Relaxed structures: MgCd2Zn3Se6

One point defect at a time was put into MgCd2Zn3Se6: Zn vacancy (site 1 of 3); Se vacancy (site 5 of 6); Mg-on-Cd antisite (site 1 of 2). The perfect cell has 36 atoms. Its lattice was held, and the atoms relaxed.

MgCd2Zn3Se6 (P3m1), relaxed in r2SCAN (VASP):
{"group": "P3m1", "cell": {"a": 4.135, "c": 20.508}, "sites": [["Cd", "1a", 0, 0, 0.1709], ["Cd", "1b", "1/3", "2/3", 0.6651], ["Mg", "1a", 0, 0, 0.8369], ["Se", "1a", 0, 0, 0.3001], ["Se", "1a", 0, 0, 0.6136], ["Se", "1a", 0, 0, 0.9626], ["Se", "1b", "1/3", "2/3", 0.1195], ["Se", "1b", "1/3", "2/3", 0.4574], ["Se", "1b", "1/3", "2/3", 0.7939], ["Zn", "1a", 0, 0, 0.4941], ["Zn", "1b", "1/3", "2/3", 0.0001], ["Zn", "1b", "1/3", "2/3", 0.3375]]}

MgCd2Zn3Se6 (P3m1), relaxed in PBEsol (VASP):
{"group": "P3m1", "cell": {"a": 4.114, "c": 20.394}, "sites": [["Cd", "1a", 0, 0, 0.8288], ["Cd", "1b", "1/3", "2/3", 0.3354], ["Mg", "1a", 0, 0, 0.163], ["Se", "1a", 0, 0, 0.0365], ["Se", "1a", 0, 0, 0.3865], ["Se", "1a", 0, 0, 0.6999], ["Se", "1b", "1/3", "2/3", 0.207], ["Se", "1b", "1/3", "2/3", 0.5427], ["Se", "1b", "1/3", "2/3", 0.8799], ["Zn", "1a", 0, 0, 0.5062], ["Zn", "1b", "1/3", "2/3", 0.663], ["Zn", "1b", "1/3", "2/3", 0.9995]]}

A neutral Zn vacancy (site 1 of 3) in MgCd2Zn3Se6 (P3m1), 36-atom cell, relaxed in r2SCAN (VASP):
{"group": "P31m", "cell": {"a": 7.163, "c": 20.508}, "sites": [["Cd", "1a", 0, 0, 0.6651], ["Cd", "2b", "1/3", "2/3", 0.6637], ["Cd", "3c", 0, 0.3344, 0.1759], ["Mg", "3c", 0, 0.3338, 0.837], ["Se", "1a", 0, 0, 0.1214], ["Se", "1a", 0, 0, 0.4522], ["Se", "1a", 0, 0, 0.794], ["Se", "2b", "1/3", "2/3", 0.1205], ["Se", "2b", "1/3", "2/3", 0.4572], ["Se", "2b", "1/3", "2/3", 0.7931], ["Se", "3c", 0, 0.332, 0.612], ["Se", "3c", 0, 0.3332, 0.963], ["Se", "3c", 0, 0.3386, 0.3025], ["Zn", "1a", 0, 0, 0.0019], ["Zn", "2b", "1/3", "2/3", 0.001], ["Zn", "2b", "1/3", "2/3", 0.3352], ["Zn", "3c", 0, 0.3254, 0.4904]]}

A neutral Zn vacancy (site 1 of 3) in MgCd2Zn3Se6 (P3m1), 36-atom cell, relaxed in PBEsol (VASP):
{"group": "P31m", "cell": {"a": 7.125, "c": 20.394}, "sites": [["Cd", "1a", 0, 0, 0.6646], ["Cd", "2b", "1/3", "2/3", 0.6624], ["Cd", "3c", 0, 0.334, 0.1772], ["Mg", "3c", 0, 0.3343, 0.8372], ["Se", "1a", 0, 0, 0.1226], ["Se", "1a", 0, 0, 0.4488], ["Se", "1a", 0, 0, 0.7931], ["Se", "2b", "1/3", "2/3", 0.1222], ["Se", "2b", "1/3", "2/3", 0.4565], ["Se", "2b", "1/3", "2/3", 0.7916], ["Se", "3c", 0, 0.3313, 0.611], ["Se", "3c", 0, 0.3324, 0.3038], ["Se", "3c", 0, 0.3334, 0.9644], ["Zn", "1a", 0, 0, 0.0029], ["Zn", "2b", "1/3", "2/3", 0.0025], ["Zn", "2b", "1/3", "2/3", 0.3339], ["Zn", "3c", 0, 0.3241, 0.4891]]}

A neutral Se vacancy (site 5 of 6) in MgCd2Zn3Se6 (P3m1), 36-atom cell, relaxed in r2SCAN (VASP):
35
Lattice="0 7.1625 0 -6.2029 -3.5813 0 0 0 20.5079" pbc="T T T"
Zn -2.595 1.506 0.176
Zn -0.003 4.178 0.176
Se -4.258 -2.448 2.162
Se -2.159 1.141 2.497
Se -0.1 4.739 2.497
Cd -6.167 -3.55 3.498
Cd -4.241 -0.168 3.464
Cd -2.275 3.589 3.464
Se -4.164 -0.024 6.124
Se -0.023 -0.003 6.144
Se -2.112 3.585 6.124
Zn -4.156 -2.389 6.948
Zn -2.103 1.199 6.904
Zn -0.023 4.758 6.904
Se -4.119 -2.367 9.411
Se -6.189 1.203 9.375
Se -2.062 1.217 9.375
Zn -6.2 -3.569 10.136
Zn -4.116 0.027 10.183
Zn -2.044 3.6 10.183
Se -6.147 -3.538 12.586
Se -4.072 0.08 12.642
Se -1.976 3.612 12.642
Cd -4.074 -2.341 13.632
Cd -1.972 1.222 13.737
Cd -6.14 1.279 13.737
Se -3.985 -2.29 16.271
Se -1.835 1.231 16.389
Se -6.064 1.393 16.389
Mg -4.003 0.113 17.13
Mg -1.912 3.656 17.13
Mg -5.936 -3.416 17.51
Se -4.127 -0.041 19.701
Se -2.109 3.625 19.701
Zn -4.866 -2.799 20.014

A neutral Se vacancy (site 5 of 6) in MgCd2Zn3Se6 (P3m1), 36-atom cell, relaxed in PBEsol (VASP):
35
Lattice="0 7.1255 0 -6.1708 -3.5627 0 0 0 20.3942" pbc="T T T"
Zn -2.565 1.488 0.167
Zn -0.003 4.176 0.167
Se -4.223 -2.427 2.156
Se -2.14 1.132 2.489
Se -0.099 4.722 2.489
Cd -4.219 -0.156 3.445
Cd -2.254 3.565 3.445
Cd -6.126 -3.526 3.481
Se -4.145 -0.026 6.086
Se -0.023 -0.003 6.108
Se -2.104 3.565 6.086
Zn -4.136 -2.377 6.912
Zn -2.094 1.19 6.856
Zn -0.026 4.733 6.856
Se -6.159 1.197 9.318
Se -2.052 1.209 9.318
Se -4.095 -2.353 9.364
Zn -6.166 -3.55 10.073
Zn -4.098 0.034 10.122
Zn -2.028 3.575 10.122
Se -6.122 -3.524 12.512
Se -4.057 0.08 12.574
Se -1.968 3.588 12.574
Cd -4.059 -2.333 13.544
Cd -1.964 1.211 13.661
Cd -6.114 1.272 13.661
Se -3.991 -2.294 16.163
Se -1.818 1.206 16.291
Se -6.045 1.402 16.291
Mg -3.995 0.106 17.018
Mg -1.915 3.629 17.018
Mg -5.906 -3.399 17.477
Se -4.102 -0.074 19.6
Se -2.124 3.626 19.6
Zn -4.779 -2.749 19.941

A neutral Mg-on-Cd antisite (site 1 of 2) in MgCd2Zn3Se6 (P3m1), 36-atom cell, relaxed in r2SCAN (VASP):
{"group": "P31m", "cell": {"a": 7.163, "c": 20.508}, "sites": [["Cd", "2b", "1/3", "2/3", 0.17], ["Cd", "3c", 0, 0.6662, 0.6653], ["Mg", "1a", 0, 0, 0.1697], ["Mg", "1a", 0, 0, 0.8366], ["Mg", "2b", "1/3", "2/3", 0.8381], ["Se", "1a", 0, 0, 0.2963], ["Se", "1a", 0, 0, 0.6139], ["Se", "1a", 0, 0, 0.9623], ["Se", "2b", "1/3", "2/3", 0.2996], ["Se", "2b", "1/3", "2/3", 0.6134], ["Se", "2b", "1/3", "2/3", 0.9641], ["Se", "3c", 0, 0.6658, 0.7944], ["Se", "3c", 0, 0.6673, 0.4567], ["Se", "3c", 0, 0.6761, 0.1211], ["Zn", "1a", 0, 0, 0.4941], ["Zn", "2b", "1/3", "2/3", 0.4936], ["Zn", "3c", 0, 0.6682, 0.0012], ["Zn", "3c", 0, 0.6687, 0.3363]]}

A neutral Mg-on-Cd antisite (site 1 of 2) in MgCd2Zn3Se6 (P3m1), 36-atom cell, relaxed in PBEsol (VASP):
{"group": "P31m", "cell": {"a": 7.125, "c": 20.394}, "sites": [["Cd", "2b", "1/3", "2/3", 0.1704], ["Cd", "3c", 0, 0.6663, 0.6646], ["Mg", "1a", 0, 0, 0.1706], ["Mg", "1a", 0, 0, 0.8369], ["Mg", "2b", "1/3", "2/3", 0.8379], ["Se", "1a", 0, 0, 0.2975], ["Se", "1a", 0, 0, 0.6136], ["Se", "1a", 0, 0, 0.9634], ["Se", "2b", "1/3", "2/3", 0.2996], ["Se", "2b", "1/3", "2/3", 0.6132], ["Se", "2b", "1/3", "2/3", 0.9647], ["Se", "3c", 0, 0.666, 0.7932], ["Se", "3c", 0, 0.6671, 0.4567], ["Se", "3c", 0, 0.6745, 0.1215], ["Zn", "1a", 0, 0, 0.4937], ["Zn", "2b", "1/3", "2/3", 0.4932], ["Zn", "3c", 0, 0.6673, 0.0017], ["Zn", "3c", 0, 0.6678, 0.3363]]}
